Ru2CoNiSi8 (C2/m)

The starting structure is that of NiSi2 (Fm-3m), with 1/2 of the Ni replaced by Ru and 1/4 of the Ni replaced by Co in one ordered arrangement.

Method
PBE: plane-wave DFT (GPAW), gave the structure
MACE-MPA-0: machine-learned potential, relaxed for itself
r2SCAN: meta-GGA DFT (VASP), relaxed for itself

Computing times, on virtual CPUs of a shared server
Method | k-points | One run
PBE (GPAW) | 9×9×5 | 4.2 min on 8 CPUs
r2SCAN (VASP) | 9×9×5 | not given
MACE-MPA-0 | n/a | under 1 s on 1 CPU
One run is the wall time to compute the 12-atom cell from scratch, at fixed geometry with those k-points, plus any analysis of its bands, orbitals and charges, which differs between methods.

The density of states is a broadened average over interpolated bands, and can be 20% or more from the value at the Fermi level itself. The properties listed below are for a state with no moment on Co or Ni.

Structure
Monoclinic, C2/m (No. 12), with a = 14.073 Å, b = 3.845 Å, c = 6.358 Å, β = 100.7°
Si 4i (0.5657, 0, 0.186), 4i (0.3411, 0, 0.428), 4i (0.0611, 0, 0.687), 4i (0.1815, 0, 0.054)
Co 2d (0, 1/2, 1/2)
Ni 2a (0, 0, 0)
Ru 4i (0.2515, 0, 0.713)

Properties
Formation energy (eV/atom): PBE gives −0.355, MACE-MPA-0 gives −0.377
Volume per atom (Å³): PBE gives 14.09, MACE-MPA-0 gives 14.06, r2SCAN gives 13.71
Bulk modulus (GPa): MACE-MPA-0 gives 175
Density of states within 0.4 eV of E_F (states/eV per atom): PBE gives 0.24, r2SCAN gives 0.19

It has no band gap in PBE.

Stability
At 0 K, MACE-MPA-0 finds no imaginary vibration in a supercell of 24 atoms.